Relaxed structures: CsAu

In CsAu, one Au atom in 16 was replaced by Cu, Zn or Hg. All runs used one cell of 32 atoms, in which the atoms and the lattice relaxed.

Cu substituting for Au in CsAu (Pm-3m), 1 in 16, relaxed in r2SCAN (VASP):
{"group": "Fm-3m", "cell": {"a": 17.12}, "sites": [["Au", "4a", 0, 0, 0], ["Au", "8c", 0.25, 0.25, 0.25], ["Au", "24d", 0, 0.25, 0.25], ["Au", "24e", 0, 0, 0.2509], ["Cs", "32f", 0.1249, 0.1249, 0.1249], ["Cs", "32f", 0.1256, 0.1256, 0.3744], ["Cu", "4b", 0, 0, 0.5]]}

Cu substituting for Au in CsAu (Pm-3m), 1 in 16, relaxed in PBEsol (GPAW):
{"group": "Fm-3m", "cell": {"a": 16.703}, "sites": [["Au", "4a", 0, 0, 0], ["Au", "8c", 0.25, 0.25, 0.25], ["Au", "24d", 0, 0.25, 0.25], ["Au", "24e", 0, 0, 0.2513], ["Cs", "32f", 0.1249, 0.1249, 0.1249], ["Cs", "32f", 0.1254, 0.1254, 0.3746], ["Cu", "4b", 0, 0, 0.5]]}

Zn substituting for Au in CsAu (Pm-3m), 1 in 16, relaxed in r2SCAN (VASP):
{"group": "Fm-3m", "cell": {"a": 17.173}, "sites": [["Au", "4a", 0, 0, 0], ["Au", "8c", 0.25, 0.25, 0.25], ["Au", "24d", 0, 0.25, 0.25], ["Au", "24e", 0, 0, 0.2584], ["Cs", "32f", 0.1243, 0.1243, 0.1243], ["Cs", "32f", 0.1294, 0.1294, 0.3706], ["Zn", "4b", 0, 0, 0.5]]}

Zn substituting for Au in CsAu (Pm-3m), 1 in 16, relaxed in PBEsol (GPAW):
{"group": "Fm-3m", "cell": {"a": 16.745}, "sites": [["Au", "4a", 0, 0, 0], ["Au", "8c", 0.25, 0.25, 0.25], ["Au", "24d", 0, 0.25, 0.25], ["Au", "24e", 0, 0, 0.2587], ["Cs", "32f", 0.1243, 0.1243, 0.1243], ["Cs", "32f", 0.1292, 0.1292, 0.3708], ["Zn", "4b", 0, 0, 0.5]]}

Hg substituting for Au in CsAu (Pm-3m), 1 in 16, relaxed in r2SCAN (VASP):
{"group": "Fm-3m", "cell": {"a": 17.179}, "sites": [["Au", "4a", 0, 0, 0], ["Au", "8c", 0.25, 0.25, 0.25], ["Au", "24d", 0, 0.25, 0.25], ["Au", "24e", 0, 0, 0.2584], ["Cs", "32f", 0.1242, 0.1242, 0.1242], ["Cs", "32f", 0.1296, 0.1296, 0.3704], ["Hg", "4b", 0, 0, 0.5]]}

Hg substituting for Au in CsAu (Pm-3m), 1 in 16, relaxed in PBEsol (GPAW):
{"group": "Fm-3m", "cell": {"a": 16.764}, "sites": [["Au", "4a", 0, 0, 0], ["Au", "8c", 0.25, 0.25, 0.25], ["Au", "24d", 0, 0.25, 0.25], ["Au", "24e", 0, 0, 0.2584], ["Cs", "32f", 0.1242, 0.1242, 0.1242], ["Cs", "32f", 0.1295, 0.1295, 0.3705], ["Hg", "4b", 0, 0, 0.5]]}
